Relaxed structures: ZnGeP2

In ZnGeP2, a fraction x of the Ge atoms was replaced by Si. Every composition used one cell of 8 atoms with 2 of these sites, and the atoms and the lattice relaxed.

ZnGeP2 (I-42d), relaxed in LDA (GPAW):
{"group": "I-42d", "cell": {"a": 5.375, "c": 10.636}, "sites": [["Ge", "4b", 0, 0, 0.5], ["P", "8d", 0.2492, 0.25, 0.125], ["Zn", "4a", 0, 0, 0]]}

ZnSiP2 (I-42d), relaxed in LDA (GPAW):
{"group": "I-42d", "cell": {"a": 5.305, "c": 10.385}, "sites": [["P", "8d", 0.2378, 0.25, 0.625], ["Si", "4b", 0, 0, 0.5], ["Zn", "4a", 0, 0, 0]]}
